Relaxed structures: SnSi4C5

One point defect at a time was put into SnSi4C5: C vacancy (site 1 of 5); Sn vacancy; Si-on-Sn antisite. The perfect cell has 40 atoms. Its lattice was held, and the atoms relaxed.

A neutral C vacancy (site 1 of 5) in SnSi4C5 (R3m), 40-atom cell, relaxed in LDA (VASP):
{"group": "R3m", "cell": {"a": 6.32, "c": 38.989}, "sites": [["C", "3a", 0, 0, 0.0025], ["C", "3a", 0, 0, 0.4003], ["C", "3a", 0, 0, 0.6066], ["C", "3a", 0, 0, 0.8597], ["C", "9b", 0.0004, 0.5002, 0.0029], ["C", "9b", 0.0012, 0.5006, 0.8588], ["C", "9b", 0.1668, 0.3337, 0.9391], ["C", "9b", 0.1673, 0.3347, 0.7341], ["C", "9b", 0.1686, 0.3373, 0.4633], ["Si", "3a", 0, 0, 0.0864], ["Si", "3a", 0, 0, 0.3518], ["Si", "3a", 0, 0, 0.8127], ["Si", "3a", 0, 0, 0.9542], ["Si", "9b", 0.1667, 0.3334, 0.2879], ["Si", "9b", 0.1673, 0.3346, 0.4152], ["Si", "9b", 0.1675, 0.3349, 0.6855], ["Si", "9b", 0.1746, 0.3492, 0.1453], ["Sn", "3a", 0, 0, 0.55], ["Sn", "9b", 0.1668, 0.3336, 0.8831]]}

A neutral Sn vacancy in SnSi4C5 (R3m), 40-atom cell, spin-polarized, relaxed in LDA (VASP):
{"group": "R3m", "cell": {"a": 6.32, "c": 38.989}, "sites": [["C", "3a", 0, 0, 0.1099], ["C", "3a", 0, 0, 0.3597], ["C", "3a", 0, 0, 0.5024], ["C", "3a", 0, 0, 0.6309], ["C", "3a", 0, 0, 0.9], ["C", "9b", 0.0002, 0.5001, 0.1058], ["C", "9b", 0.0007, 0.5004, 0.5026], ["C", "9b", 0.1668, 0.3336, 0.2332], ["C", "9b", 0.1668, 0.3337, 0.9635], ["C", "9b", 0.1759, 0.3518, 0.6936], ["Si", "3a", 0, 0, 0.3126], ["Si", "3a", 0, 0, 0.4541], ["Si", "3a", 0, 0, 0.5822], ["Si", "3a", 0, 0, 0.8515], ["Si", "9b", 0.1667, 0.3334, 0.1847], ["Si", "9b", 0.1667, 0.3335, 0.7871], ["Si", "9b", 0.1668, 0.3335, 0.9153], ["Si", "9b", 0.169, 0.338, 0.6462], ["Sn", "9b", 0.0014, 0.5007, 0.0503]]}

A neutral Si-on-Sn antisite in SnSi4C5 (R3m), 40-atom cell, relaxed in LDA (VASP):
{"group": "R3m", "cell": {"a": 6.32, "c": 38.989}, "sites": [["C", "3a", 0, 0, 0.1001], ["C", "3a", 0, 0, 0.3597], ["C", "3a", 0, 0, 0.5025], ["C", "3a", 0, 0, 0.6328], ["C", "3a", 0, 0, 0.8994], ["C", "9b", 0.0008, 0.5004, 0.1057], ["C", "9b", 0.0011, 0.5006, 0.6309], ["C", "9b", 0.1669, 0.3338, 0.2337], ["C", "9b", 0.1682, 0.3365, 0.835], ["C", "9b", 0.1798, 0.3597, 0.6957], ["Si", "3a", 0, 0, 0.0481], ["Si", "3a", 0, 0, 0.3129], ["Si", "3a", 0, 0, 0.4542], ["Si", "3a", 0, 0, 0.5834], ["Si", "3a", 0, 0, 0.8505], ["Si", "9b", 0.0009, 0.5005, 0.5824], ["Si", "9b", 0.1667, 0.3334, 0.1849], ["Si", "9b", 0.1686, 0.3372, 0.7861], ["Si", "9b", 0.1689, 0.3379, 0.6476], ["Sn", "9b", 0.001, 0.5005, 0.0502]]}
